Orthorhombic MoNb6Au from first principles

This crystal was built from TaNb6Au (Amm2) by replacing Ta by Mo.

Method
We optimised the atoms and lattice with plane-wave r2SCAN in VASP, keeping the symmetry. For comparison we relaxed it with PBEsol (GPAW) and the machine-learned potential PET-MAD-S 1.6.

Computing times, on virtual CPUs of a shared Intel Xeon server
Method | k-points | One run
r2SCAN (VASP) | 10×6×6 | not given
r2SCAN (GPAW) | 10×6×6 | 4.9 min on 8 CPUs
PBEsol (GPAW) | 10×6×6 | 1.8 min on 8 CPUs
MS-PBEl (VASP) | 10×6×6 | not given
PET-MAD-S 1.6 | n/a | under 1 s on 1 CPU
One run is the wall time to compute the 8-atom cell from scratch, at fixed geometry with those k-points, plus any analysis of its bands, orbitals and charges, which differs between methods.

The density of states is a broadened average over interpolated bands, and can be 20% or more from the value at the Fermi level itself.

Structure
The crystal is orthorhombic (Amm2). Its primitive cell in extended XYZ format, in Å:
8
Lattice="3.3593 0 0 0 4.5998 4.5455 0 -4.5998 4.5455" pbc="T T T"
Nb 0 0 4.442
Nb 1.68 0 2.203
Nb 0 -2.322 6.761
Nb 0 2.322 6.761
Nb 1.68 2.352 4.481
Nb 1.68 -2.352 4.481
Mo 0 0 0.055
Au 1.68 0 6.78

Stability
At 0 K, PET-MAD-S 1.6 finds no imaginary vibration in a supercell of 16 atoms.

Properties
Method | Formation energy (eV/atom) | Volume per atom (Å³) | Bulk modulus (GPa) | Density of states at E_F (states/eV per atom)
r2SCAN | −0.054 | 17.56 | n/a | 0.80
PBEsol | −0.053 | 17.11 | n/a | 0.83
PET-MAD-S 1.6 | −0.042 | 17.70 | 146 | n/a

It has no band gap in r2SCAN, and the states at the Fermi level are mainly Nb d.